Relaxed structures: NiFe

Hydrostatic pressure was applied to NiFe. The atoms and the lattice relaxed at each pressure.

NiFe (P4/mmm), at 3 GPa, spin-polarized, relaxed in PBEsol (VASP):
{"group": "P4/mmm", "cell": {"a": 2.454, "c": 3.521}, "sites": [["Fe", "1a", 0, 0, 0], ["Ni", "1d", 0.5, 0.5, 0.5]]}

NiFe (P4/mmm), at 6 GPa, spin-polarized, relaxed in PBEsol (VASP):
{"group": "P4/mmm", "cell": {"a": 2.442, "c": 3.509}, "sites": [["Fe", "1a", 0, 0, 0], ["Ni", "1d", 0.5, 0.5, 0.5]]}

NiFe (P4/mmm), at 9 GPa, spin-polarized, relaxed in PBEsol (VASP):
{"group": "P4/mmm", "cell": {"a": 2.431, "c": 3.499}, "sites": [["Fe", "1a", 0, 0, 0], ["Ni", "1d", 0.5, 0.5, 0.5]]}
